Crystal record: Pt3Cu4Al (R3m)

The starting structure is that of Cu (Fm-3m), with 3/8 of the Cu replaced by Pt and 1/8 of the Cu replaced by Al in one ordered arrangement.

Method
The geometry is from r2SCAN (our DFT code, 500 eV cutoff) under symmetry constraints. Values from PBEsol (our DFT code) and the machine-learned potential PET-OMAD-S follow a separate relaxation.

Computing times, on virtual CPUs of a shared AMD EPYC server
Method | k-points | One run
r2SCAN (our DFT code) | 16×16×16 | 3.4 min on 4 CPUs
r2SCAN (VASP) | 16×16×16 | not given
PBEsol (our DFT code) | 16×16×16 | 3.5 min on 2 CPUs
r2SCAN+D3(BJ) (our DFT code) | 16×16×16 | 3 min on 2 CPUs
PET-OMAD-S | n/a | under 1 s on 1 CPU
One run is the wall time to compute the 8-atom cell from scratch, at fixed geometry with those k-points, plus any analysis of its bands, orbitals and charges, which differs between methods.

The density of states is a broadened average over interpolated bands, and can be 20% or more from the value at the Fermi level itself.

Structure
The crystal is trigonal (R3m). Its primitive cell in JSON:
{"lattice_angstrom": [[1.3612, 2.3577, 0.0], [-1.3612, 2.3577, 0.0], [0.0, -1.5718, 16.8456]], "species": ["Al", "Cu", "Cu", "Cu", "Cu", "Pt", "Pt", "Pt"], "fractional": [[0.63, 0.63, 0.8901], [0.0029, 0.0029, 0.0087], [0.3754, 0.3754, 0.1261], [0.7473, 0.7473, 0.2418], [0.1189, 0.1189, 0.3567], [0.4939, 0.4939, 0.4818], [0.8749, 0.8749, 0.6247], [0.2567, 0.2567, 0.7702]]}

Properties
Method | Formation energy (eV/atom) | Volume per atom (Å³) | Bulk modulus (GPa) | Density of states at E_F (states/eV per atom)
r2SCAN | −0.120 | 13.52 | n/a | 0.47
PBEsol | −0.105 | 13.33 | 196 | 0.52
PET-OMAD-S | −0.110 | 13.34 | 182 | n/a

It has no band gap in r2SCAN, and the states at the Fermi level are mainly Pt d.

Stability
At 0 K, PBEsol finds no imaginary vibration at the zone centre.